Computed properties of Bi2TaNbO8 (P2/c)

This crystal was built from BiVO4 (I41/amd) by making a 2 + 2 superlattice of V and Ta (110) planes, then replacing V by Nb.

Method
The geometry is from r2SCAN (VASP, 520 eV cutoff) under symmetry constraints. Single-point runs followed with the hybrid HSE06 (VASP). Values from PBEsol (VASP) follow a separate relaxation.

Computing times, on virtual CPUs of a shared Intel Xeon server
Method | k-points | One run
r2SCAN (VASP) | 4×4×2 | 2.9 min on 12 CPUs
PBEsol (VASP) | 4×4×2 | 2.4 min on 8 CPUs
LC-ωPBE (VASP) | 2×2×1 | 8 min on 12 CPUs
HSE06 (VASP) | 2×2×1 | 7.7 min on 12 CPUs
One run is the wall time to compute the 24-atom cell from scratch, at fixed geometry with those k-points, plus any analysis of its bands, orbitals and charges, which differs between methods.

Spin-orbit coupling is left out of the properties listed below, though the crystal holds Bi.

Structure
data_Bi2TaNbO8
_symmetry_space_group_name_H-M 'P2/c'
_symmetry_Int_Tables_number 13
_cell_length_a 6.27
_cell_length_b 10.536
_cell_length_c 6.271
_cell_angle_alpha 90
_cell_angle_beta 114.28
_cell_angle_gamma 90
loop_
_atom_site_label
_atom_site_fract_x
_atom_site_fract_y
_atom_site_fract_z
O1 0.0813 0.2807 0.0205
O2 0.5814 0.2201 0.0211
O3 0.2291 0.0301 0.6697
O4 0.2707 0.5305 0.3323
Ta1 0.5 0.1251 0.75
Nb1 0 0.6249 0.25
Bi1 0 0.1254 0.25
Bi2 0.5 0.3754 0.25

Stability
At 0 K, the machine-learned potential SevenNet-l3i5+D3(BJ) finds no imaginary vibration at the zone centre.

Properties
Method | Band gap (eV) | Formation energy (eV/atom) | Volume per atom (Å³) | Harmonic-mean electron mass (m_e)
r2SCAN | 3.27 | −2.249 | 15.73 | 0.507
HSE06 | 3.96 | n/a | n/a | n/a
PBEsol | 2.74 | −2.129 | 15.60 | 0.483

In r2SCAN the gap is indirect; the valence edge is mainly O p and Bi s; the conduction edge is mainly Bi p. LC-ωPBE typically makes a semiconductor's gap 4.5 eV too wide. The hybrid LC-ωPBE in the program VASP disagrees on the band gap, giving 8.99 eV.